Relaxed structures: Na2AgCl3

Films of Na2AgCl3 were cut with (001), (010) or (100) faces. Each has the bulk's composition, and bare surfaces. Indices refer to the conventional cell of the ordered crystal (Immm). On the cubic axes of the simpler crystal in which Na and Ag aren't told apart, (001) is of the type {110}, (010) is of the type {100} and (100) is of the type {110}. The in-plane lattice was held at the bulk's, and all atoms relaxed.

Na2AgCl3 (Immm), relaxed in PBEsol (VASP):
{"group": "Immm", "cell": {"a": 3.949, "b": 5.537, "c": 11.654}, "sites": [["Ag", "2a", 0, 0, 0], ["Cl", "2d", 0, 0.5, 0], ["Cl", "4j", 0, 0.5, 0.3378], ["Na", "4i", 0, 0, 0.3342]]}

Na2AgCl3 (Immm), relaxed in r2SCAN (VASP):
{"group": "Immm", "cell": {"a": 3.956, "b": 5.562, "c": 11.776}, "sites": [["Ag", "2a", 0, 0, 0], ["Cl", "2d", 0, 0.5, 0], ["Cl", "4j", 0, 0.5, 0.3335], ["Na", "4i", 0, 0, 0.3342]]}

The (001) surface of Na2AgCl3 (Immm), 11.7 Å film, relaxed in HSE06 (VASP):
12
Lattice="5.6257 0 0 0 3.9994 0 0 0 22.6908" pbc="T T F"
Cl 2.813 0 6.357
Na 0 0 6.637
Ag 2.813 2 8.196
Cl 0 2 8.411
Cl 2.813 0 10.296
Na 0 0 10.439
Na 2.813 2 12.252
Cl 0 2 12.395
Cl 2.813 0 14.28
Ag 0 0 14.495
Na 2.813 2 16.053
Cl 0 2 16.334

The (001) surface of Na2AgCl3 (Immm), 11.7 Å film, relaxed in PBEsol (VASP):
12
Lattice="5.5374 0 0 0 3.9488 0 0 0 22.6908" pbc="T T F"
Cl 2.769 0 6.472
Na 0 0 6.72
Ag 2.769 1.974 8.266
Cl 0 1.974 8.488
Cl 2.769 0 10.263
Na 0 0 10.463
Na 2.769 1.974 12.228
Cl 0 1.974 12.428
Cl 2.769 0 14.203
Ag 0 0 14.424
Na 2.769 1.974 15.971
Cl 0 1.974 16.218

The (001) surface of Na2AgCl3 (Immm), 11.7 Å film, relaxed in r2SCAN (VASP):
12
Lattice="5.5618 0 0 0 3.9554 0 0 0 22.6908" pbc="T T F"
Cl 2.781 0 6.385
Na 0 0 6.651
Ag 2.781 1.978 8.25
Cl 0 1.978 8.439
Cl 2.781 0 10.313
Na 0 0 10.432
Na 2.781 1.978 12.259
Cl 0 1.978 12.378
Cl 2.781 0 14.251
Ag 0 0 14.44
Na 2.781 1.978 16.04
Cl 0 1.978 16.306

The (010) surface of Na2AgCl3 (Immm), 11.1 Å film, relaxed in HSE06 (VASP):
24
Lattice="11.906 0 0 0 3.9994 0 0 0 21.3065" pbc="T T F"
Cl 0 0 6.349
Cl 4.039 0 6.397
Cl 7.867 0 6.397
Na 2.012 2 6.485
Na 9.894 2 6.485
Ag 5.953 2 6.587
Ag 0 0 9.117
Na 3.992 0 9.244
Na 7.914 0 9.244
Cl 1.989 2 9.233
Cl 9.917 2 9.233
Cl 5.953 2 9.352
Cl 0 0 11.955
Cl 3.964 0 12.074
Cl 7.942 0 12.074
Na 1.961 2 12.063
Na 9.945 2 12.063
Ag 5.953 2 12.189
Ag 0 0 14.719
Na 3.941 0 14.821
Na 7.965 0 14.821
Cl 1.914 2 14.91
Cl 9.992 2 14.91
Cl 5.953 2 14.957

The (010) surface of Na2AgCl3 (Immm), 11.1 Å film, relaxed in PBEsol (VASP):
24
Lattice="11.6545 0 0 0 3.9488 0 0 0 21.3065" pbc="T T F"
Cl 0 0 6.39
Cl 4.006 0 6.455
Cl 7.648 0 6.455
Na 1.988 1.974 6.515
Na 9.666 1.974 6.515
Ag 5.827 1.974 6.742
Ag 0 0 9.1
Cl 1.907 1.974 9.241
Cl 9.747 1.974 9.241
Na 3.898 0 9.263
Na 7.756 0 9.263
Cl 5.827 1.974 9.421
Cl 0 0 11.886
Na 1.929 1.974 12.044
Na 9.725 1.974 12.044
Cl 3.92 0 12.066
Cl 7.735 0 12.066
Ag 5.827 1.974 12.206
Ag 0 0 14.564
Na 3.839 0 14.791
Na 7.816 0 14.791
Cl 1.821 1.974 14.852
Cl 5.827 1.974 14.917
Cl 9.833 1.974 14.852

The (010) surface of Na2AgCl3 (Immm), 11.1 Å film, relaxed in r2SCAN (VASP):
24
Lattice="11.7793 0 0 0 3.9554 0 0 0 21.3065" pbc="T T F"
Cl 0 0 6.391
Cl 3.992 0 6.44
Cl 7.787 0 6.44
Na 1.986 1.978 6.525
Na 9.794 1.978 6.525
Ag 5.89 1.978 6.655
Ag 0 0 9.138
Na 3.941 0 9.25
Na 7.838 0 9.25
Cl 1.976 1.978 9.252
Cl 9.803 1.978 9.252
Cl 5.89 1.978 9.381
Cl 0 0 11.926
Cl 3.913 0 12.055
Cl 7.866 0 12.055
Na 1.948 1.978 12.056
Na 9.831 1.978 12.056
Ag 5.89 1.978 12.169
Ag 0 0 14.652
Na 3.904 0 14.782
Na 7.875 0 14.782
Cl 1.897 1.978 14.867
Cl 5.89 1.978 14.915
Cl 9.882 1.978 14.867

The (100) surface of Na2AgCl3 (Immm), 7.9 Å film, relaxed in HSE06 (VASP):
24
Lattice="11.906 0 0 0 5.6257 0 0 0 18.923" pbc="T T F"
Cl 2.022 0 6.396
Cl 5.953 0 6.447
Cl 9.884 0 6.396
Na 2.016 2.813 6.64
Na 9.89 2.813 6.64
Ag 5.953 2.813 6.853
Ag 0 0 8.072
Na 3.993 0 8.326
Na 7.913 0 8.326
Cl 0 2.813 8.455
Cl 3.942 2.813 8.514
Cl 7.964 2.813 8.514
Cl 2.011 0 10.409
Cl 9.895 0 10.409
Cl 5.953 0 10.468
Na 1.96 2.813 10.597
Na 9.946 2.813 10.597
Ag 5.953 2.813 10.851
Ag 0 0 12.07
Na 3.937 0 12.283
Na 7.969 0 12.283
Cl 0 2.813 12.476
Cl 3.931 2.813 12.527
Cl 7.975 2.813 12.527

The (100) surface of Na2AgCl3 (Immm), 7.9 Å film, relaxed in PBEsol (VASP):
24
Lattice="11.6545 0 0 0 5.5374 0 0 0 18.923" pbc="T T F"
Cl 1.969 0 6.44
Cl 5.827 0 6.441
Cl 9.686 0 6.44
Na 2 2.769 6.644
Na 9.654 2.769 6.644
Ag 5.827 2.769 6.91
Ag 0 0 8.129
Na 3.926 0 8.353
Na 7.728 0 8.353
Cl 0 2.769 8.465
Cl 3.893 2.769 8.567
Cl 7.761 2.769 8.567
Cl 1.934 0 10.356
Cl 9.721 0 10.356
Cl 5.827 0 10.458
Na 1.901 2.769 10.57
Na 9.754 2.769 10.57
Ag 5.827 2.769 10.794
Ag 0 0 12.013
Na 3.827 0 12.279
Na 7.827 0 12.279
Cl 0 2.769 12.482
Cl 3.858 2.769 12.483
Cl 7.796 2.769 12.483

The (100) surface of Na2AgCl3 (Immm), 7.9 Å film, relaxed in r2SCAN (VASP):
24
Lattice="11.7793 0 0 0 5.5618 0 0 0 18.923" pbc="T T F"
Cl 1.993 0 6.426
Cl 9.786 0 6.426
Cl 5.89 0 6.453
Na 1.986 2.781 6.657
Na 9.794 2.781 6.657
Ag 5.89 2.781 6.86
Ag 0 0 8.172
Na 3.946 0 8.333
Na 7.834 0 8.333
Cl 0 2.781 8.497
Cl 3.898 2.781 8.544
Cl 7.882 2.781 8.544
Cl 1.992 0 10.379
Cl 5.89 0 10.426
Cl 9.787 0 10.379
Na 1.944 2.781 10.59
Na 9.835 2.781 10.59
Ag 5.89 2.781 10.752
Ag 0 0 12.063
Na 3.904 0 12.266
Na 7.875 0 12.266
Cl 0 2.781 12.47
Cl 3.897 2.781 12.497
Cl 7.883 2.781 12.497
